Relaxed structures: YSc4In2N7

In YSc4In2N7, a fraction x of the In atoms was replaced by Al. Every composition used one cell of 14 atoms with 2 of these sites, and the atoms and the lattice relaxed.

YSc4Al2N7 (Cm), relaxed in PBEsol (VASP):
{"group": "Cm", "cell": {"a": 13.808, "b": 3.13, "c": 7.675, "beta": 112.44}, "sites": [["Al", "2a", 0.0036, 0, 0.0039], ["Al", "2a", 0.2027, 0.5, 0.1499], ["N", "2a", 0.001, 0, 0.504], ["N", "2a", 0.0716, 0.5, 0.198], ["N", "2a", 0.1402, 0, 0.9502], ["N", "2a", 0.2114, 0.5, 0.6282], ["N", "2a", 0.2803, 0, 0.3389], ["N", "2a", 0.3746, 0.5, 0.0807], ["N", "2a", 0.4338, 0, 0.7876], ["Sc", "2a", 0.0683, 0.5, 0.7204], ["Sc", "2a", 0.1401, 0, 0.42], ["Sc", "2a", 0.356, 0.5, 0.5664], ["Sc", "2a", 0.4298, 0, 0.2858], ["Y", "2a", 0.2866, 0, 0.8658]]}
